Crystal record: NbTi2Si2Ge (P2/m)

The starting structure is that of TiSi (Amm2), with 1/3 of the Ti replaced by Nb and 1/3 of the Si replaced by Ge in one ordered arrangement.

The geometry is from r2SCAN (VASP, 500 eV cutoff) under symmetry constraints. Single-point runs followed with WC (GPAW). Values from PBEsol (VASP) and the machine-learned potential PET-MAD-S 1.6 follow a separate relaxation.

Computing times, on virtual CPUs of a shared AMD EPYC server
Method | k-points | One run
r2SCAN (VASP) | 12×10×4 | not given
r2SCAN (GPAW) | 12×10×4 | 3.3 min on 8 CPUs
PBEsol (VASP) | 12×10×4 | not given
WC (GPAW) | 12×10×4 | 5.5 min on 2 CPUs
rSCAN (VASP) | 12×10×4 | not given
PET-MAD-S 1.6 | n/a | under 1 s on 1 CPU
One run is the wall time to compute the 6-atom cell from scratch, at fixed geometry with those k-points, plus any analysis of its bands, orbitals and charges, which differs between methods.

A machine-learned potential finds that this structure, once disturbed, distorts and gains at least 5 meV per atom. The density of states is a broadened average over interpolated bands, and can be 20% or more from the value at the Fermi level itself. The k-mesh alone can make changes of about 3% in the density of states, so its trend here is hardly resolved.

The crystal is monoclinic (P2/m). Its primitive cell in extended XYZ format, in Å:
6
Lattice="-2.9503 0 0.0168 0 -3.7115 0 0.9109 0 8.5211" pbc="T T T"
Si -2.103 -1.856 1.646
Si 0.375 -1.856 4.336
Ti -0.146 0 0.184
Ti -1.582 0 5.799
Ge -0.409 -1.856 7.252
Nb -0.864 0 2.991

Property | r2SCAN | PBEsol | PET-MAD-S 1.6 | WC
Formation energy (eV/atom) | −0.456 | −0.524 | −0.449 | n/a
Volume per atom (Å³) | 15.56 | 15.15 | 15.51 | n/a
Bulk modulus (GPa) | n/a | n/a | 126 | n/a
Density of states at E_F (states/eV per atom) | 0.46 | 0.58 | n/a | 0.54

It has no band gap in r2SCAN, and the states at the Fermi level are mainly Ti d and Nb d.

At 0 K, PET-MAD-S 1.6 finds it unstable, with imaginary vibration in a supercell of 48 atoms (down to 138i cm⁻¹).